Relaxed structures: Cr2Rh2C

Films of Cr2Rh2C with (10-11) faces were cut to different thicknesses. Each has the bulk's composition, and bare surfaces. Indices refer to the conventional cell of the ordered crystal (R-3m). The in-plane lattice was held at the bulk's, and all atoms relaxed.

Cr2Rh2C (R-3m), relaxed in PBEsol:
{"group": "R-3m", "cell": {"a": 2.709, "c": 25.924}, "sites": [["C", "3a", 0, 0, 0], ["Cr", "6c", 0, 0, 0.3774], ["Rh", "6c", 0, 0, 0.1223]]}

The (10-11) surface of Cr2Rh2C (R-3m), 4.7 Å film, spin-polarized, relaxed in PBEsol:
10
Lattice="8.7816 0 0 -0.4179 2.677 0 0 0 17.1007" pbc="T T F"
Cr 1.31 0.205 6.759
Rh 3.122 1.859 7.144
C -0.114 1.353 7.254
Rh 5.653 0.883 7.767
Cr 7.503 2.542 8.233
Cr 1.279 1.571 8.868
Rh 3.547 0.554 9.334
C 0.532 0.083 9.847
Rh 5.659 2.255 9.957
Cr 7.889 1.232 10.342

The (10-11) surface of Cr2Rh2C (R-3m), 4.7 Å film, spin-polarized, relaxed in r2SCAN (doubtful):
10
Lattice="8.8164 -0.0028 0 -0.4205 2.693 0 0 0 17.1007" pbc="T T F"
Cr 1.312 0.205 6.601
Rh 3.168 1.874 7.091
C -0.139 1.358 7.252
Rh 5.665 0.884 7.803
Cr 7.563 2.56 8.237
Cr 1.252 1.575 8.863
Rh 3.571 0.558 9.298
C 0.558 0.087 9.849
Rh 5.647 2.261 10.009
Cr 7.924 1.237 10.499

The (10-11) surface of Cr2Rh2C (R-3m), 7.0 Å film, spin-polarized, relaxed in PBEsol:
15
Lattice="8.7816 0 0 -0.4179 2.677 0 0 0 19.4376" pbc="T T F"
Cr 1.365 0.213 6.706
C -0.099 1.356 7.175
Rh 3.19 1.869 7.199
Rh 5.699 0.89 7.797
Cr 7.571 2.553 8.166
Cr 1.244 1.565 8.794
Rh 3.517 0.549 9.444
C 0.418 0.065 9.719
Rh 5.682 2.258 9.993
Cr 7.956 1.242 10.643
Cr 1.629 0.254 11.271
Rh 3.5 1.918 11.64
Rh 6.01 0.938 12.238
C 0.517 1.452 12.263
Cr 7.834 2.594 12.732

The (10-11) surface of Cr2Rh2C (R-3m), 7.0 Å film, spin-polarized, relaxed in r2SCAN (doubtful):
15
Lattice="8.8164 -0.0028 0 -0.4205 2.693 0 0 0 19.4376" pbc="T T F"
Cr 1.343 0.21 6.555
C -0.118 1.361 7.144
Rh 3.211 1.881 7.179
Rh 5.683 0.887 7.774
Cr 7.567 2.561 8.136
Cr 1.257 1.576 8.807
Rh 3.522 0.55 9.442
C 0.42 0.066 9.719
Rh 5.713 2.271 9.996
Cr 7.978 1.246 10.63
Cr 1.668 0.26 11.301
Rh 3.552 1.934 11.663
Rh 6.024 0.941 12.259
C 0.536 1.463 12.293
Cr 7.892 2.611 12.883

The (10-11) surface of Cr2Rh2C (R-3m), 9.3 Å film, spin-polarized, relaxed in PBEsol:
20
Lattice="8.7816 0 0 -0.4179 2.677 0 0 0 21.7744" pbc="T T F"
Cr 1.386 0.216 6.672
C -0.081 1.359 7.161
Rh 3.196 1.87 7.221
Rh 5.681 0.887 7.8
Cr 7.576 2.554 8.152
Cr 1.264 1.568 8.784
Rh 3.542 0.553 9.487
C 0.399 0.062 9.673
Rh 5.698 2.261 10.02
Cr 7.96 1.243 10.605
Cr 1.657 0.259 11.17
Rh 3.501 1.918 11.754
C 0.436 1.439 12.101
Rh 6.075 0.948 12.287
Cr 7.936 2.61 12.991
Cr 1.623 1.625 13.623
Rh 3.937 0.615 13.974
C 0.916 0.143 14.613
Rh 6.004 2.308 14.554
Cr 8.232 1.285 15.103

The (10-11) surface of Cr2Rh2C (R-3m), 9.3 Å film, spin-polarized, relaxed in r2SCAN (doubtful):
20
Lattice="8.8164 -0.0028 0 -0.4205 2.693 0 0 0 21.7744" pbc="T T F"
Cr 1.377 0.215 6.51
C -0.099 1.364 7.094
Rh 3.225 1.883 7.186
Rh 5.678 0.886 7.778
Cr 7.6 2.566 8.075
Cr 1.278 1.579 8.77
Rh 3.566 0.557 9.47
C 0.382 0.06 9.646
Rh 5.733 2.274 10.012
Cr 7.985 1.247 10.607
Cr 1.67 0.261 11.168
Rh 3.502 1.926 11.762
C 0.457 1.451 12.129
Rh 6.089 0.951 12.305
Cr 7.957 2.622 13.004
Cr 1.635 1.635 13.7
Rh 3.978 0.621 13.996
Rh 6.01 2.318 14.588
C 0.938 0.146 14.681
Cr 8.278 1.292 15.264
